Relaxed structures: ZnS

A uniaxial stress strained ZnS along [0001]. Positive strain is tensile. The atoms and the rest of the lattice relaxed, so that the only stress is the imposed one.

ZnS (P63mc), relaxed in WC (SIESTA):
{"group": "P6_3mc", "cell": {"a": 3.777, "c": 12.344}, "sites": [["S", "2a", 0, 0, 0.1874], ["S", "2b", "1/3", "2/3", 0.4376], ["Zn", "2a", 0, 0, 0.0001], ["Zn", "2b", "1/3", "2/3", 0.2499]]}

ZnS (P63mc), -0.8% uniaxial strain along [0001], relaxed in r2SCAN (VASP):
{"group": "P6_3mc", "cell": {"a": 3.815, "c": 12.361}, "sites": [["S", "2a", 0, 0, 0.1877], ["S", "2b", "1/3", "2/3", 0.4381], ["Zn", "2a", 0, 0, 0.4996], ["Zn", "2b", "1/3", "2/3", 0.2496]]}

ZnS (P63mc), -0.8% uniaxial strain along [0001], relaxed in PBEsol (VASP):
{"group": "P6_3mc", "cell": {"a": 3.794, "c": 12.298}, "sites": [["S", "2a", 0, 0, 0.1877], ["S", "2b", "1/3", "2/3", 0.4381], ["Zn", "2a", 0, 0, 0.4997], ["Zn", "2b", "1/3", "2/3", 0.2496]]}

ZnS (P63mc), -0.8% uniaxial strain along [0001], relaxed in WC (SIESTA):
{"group": "P6_3mc", "cell": {"a": 3.786, "c": 12.246}, "sites": [["S", "2a", 0, 0, 0.188], ["S", "2b", "1/3", "2/3", 0.4382], ["Zn", "2a", 0, 0, 0.4996], ["Zn", "2b", "1/3", "2/3", 0.2493]]}

ZnS (P63mc), +0.8% uniaxial strain along [0001], relaxed in r2SCAN (VASP):
{"group": "P6_3mc", "cell": {"a": 3.8, "c": 12.56}, "sites": [["S", "2a", 0, 0, 0.1868], ["S", "2b", "1/3", "2/3", 0.4371], ["Zn", "2a", 0, 0, 0.0006], ["Zn", "2b", "1/3", "2/3", 0.2505]]}

ZnS (P63mc), +0.8% uniaxial strain along [0001], relaxed in PBEsol (VASP):
{"group": "P6_3mc", "cell": {"a": 3.779, "c": 12.497}, "sites": [["S", "2a", 0, 0, 0.1868], ["S", "2b", "1/3", "2/3", 0.4371], ["Zn", "2a", 0, 0, 0.0006], ["Zn", "2b", "1/3", "2/3", 0.2505]]}

ZnS (P63mc), +0.8% uniaxial strain along [0001], relaxed in WC (SIESTA):
{"group": "P6_3mc", "cell": {"a": 3.769, "c": 12.443}, "sites": [["S", "2a", 0, 0, 0.1869], ["S", "2b", "1/3", "2/3", 0.4371], ["Zn", "2a", 0, 0, 0.0007], ["Zn", "2b", "1/3", "2/3", 0.2503]]}

ZnS (P63mc), +1.6% uniaxial strain along [0001], relaxed in r2SCAN (VASP):
{"group": "P6_3mc", "cell": {"a": 3.793, "c": 12.66}, "sites": [["S", "2a", 0, 0, 0.1864], ["S", "2b", "1/3", "2/3", 0.4367], ["Zn", "2a", 0, 0, 0.001], ["Zn", "2b", "1/3", "2/3", 0.2509]]}

ZnS (P63mc), +1.6% uniaxial strain along [0001], relaxed in PBEsol (VASP):
{"group": "P6_3mc", "cell": {"a": 3.772, "c": 12.596}, "sites": [["S", "2a", 0, 0, 0.1864], ["S", "2b", "1/3", "2/3", 0.4367], ["Zn", "2a", 0, 0, 0.001], ["Zn", "2b", "1/3", "2/3", 0.2509]]}

ZnS (P63mc), +1.6% uniaxial strain along [0001], relaxed in WC (SIESTA):
{"group": "P6_3mc", "cell": {"a": 3.763, "c": 12.542}, "sites": [["S", "2a", 0, 0, 0.1865], ["S", "2b", "1/3", "2/3", 0.4366], ["Zn", "2a", 0, 0, 0.0011], ["Zn", "2b", "1/3", "2/3", 0.2508]]}

ZnS (P63mc), +1.6% uniaxial strain along [0001], other dimensions held, relaxed in r2SCAN (VASP):
{"group": "P6_3mc", "cell": {"a": 3.808, "c": 12.66}, "sites": [["S", "2a", 0, 0, 0.1866], ["S", "2b", "1/3", "2/3", 0.4369], ["Zn", "2a", 0, 0, 0.0008], ["Zn", "2b", "1/3", "2/3", 0.2507]]}

ZnS (P63mc), +1.6% uniaxial strain along [0001], other dimensions held, relaxed in PBEsol (VASP):
{"group": "P6_3mc", "cell": {"a": 3.787, "c": 12.596}, "sites": [["S", "2a", 0, 0, 0.1866], ["S", "2b", "1/3", "2/3", 0.4369], ["Zn", "2a", 0, 0, 0.0008], ["Zn", "2b", "1/3", "2/3", 0.2507]]}

ZnS (P63mc), +1.6% uniaxial strain along [0001], other dimensions held, relaxed in WC (SIESTA):
{"group": "P6_3mc", "cell": {"a": 3.777, "c": 12.542}, "sites": [["S", "2a", 0, 0, 0.1867], ["S", "2b", "1/3", "2/3", 0.4369], ["Zn", "2a", 0, 0, 0.0009], ["Zn", "2b", "1/3", "2/3", 0.2506]]}
